Relaxed structures: NiFe

Films of NiFe with (10-11) faces were cut to different thicknesses. Each has the bulk's composition, and bare surfaces. Indices refer to the conventional cell of the ordered crystal (R-3m). On the cubic axes of the simpler crystal in which Fe and Ni aren't told apart, (10-11) is of the type {533}. The in-plane lattice was held at the bulk's, and all atoms relaxed.

The (10-11) surface of NiFe (R-3m), 4.3 Å film, spin-polarized, relaxed in PBEsol (VASP):
8
Lattice="2.4738 0 0 -1.2369 8.1974 0 0 0 16.7429" pbc="T T F"
Fe 0 2.979 6.688
Ni 1.237 0.959 7.15
Ni 1.237 7.083 7.568
Fe 0 5.006 7.947
Fe 1.237 2.818 8.796
Ni 0 0.741 9.175
Ni 0 6.865 9.593
Fe 1.237 4.845 10.055

The (10-11) surface of NiFe (R-3m), 6.4 Å film, spin-polarized, relaxed in PBEsol (VASP):
12
Lattice="2.4738 0 0 -1.2369 8.1974 0 0 0 18.8771" pbc="T T F"
Fe 0 3.037 6.63
Ni 1.237 1.005 7.153
Ni 1.237 7.142 7.593
Fe 0 5.056 7.916
Fe 1.237 2.852 8.724
Ni 0 0.8 9.237
Ni 0 6.837 9.64
Fe 1.237 4.785 10.153
Fe 0 2.581 10.961
Ni 1.237 0.496 11.284
Ni 1.237 6.632 11.724
Fe 0 4.601 12.247

The (10-11) surface of NiFe (R-3m), 8.5 Å film, spin-polarized, relaxed in PBEsol (VASP):
16
Lattice="2.4738 0 0 -1.2369 8.1974 0 0 0 21.0113" pbc="T T F"
Fe 0 3.058 6.623
Ni 1.237 1.018 7.149
Ni 1.237 7.163 7.607
Fe 0 5.088 7.921
Fe 1.237 2.879 8.691
Ni 0 0.82 9.24
Ni 0 6.881 9.666
Fe 1.237 4.823 10.126
Fe 0 2.628 10.886
Ni 1.237 0.57 11.345
Ni 1.237 6.631 11.772
Fe 0 4.572 12.32
Fe 1.237 2.363 13.09
Ni 0 0.288 13.404
Ni 0 6.432 13.862
Fe 1.237 4.393 14.388
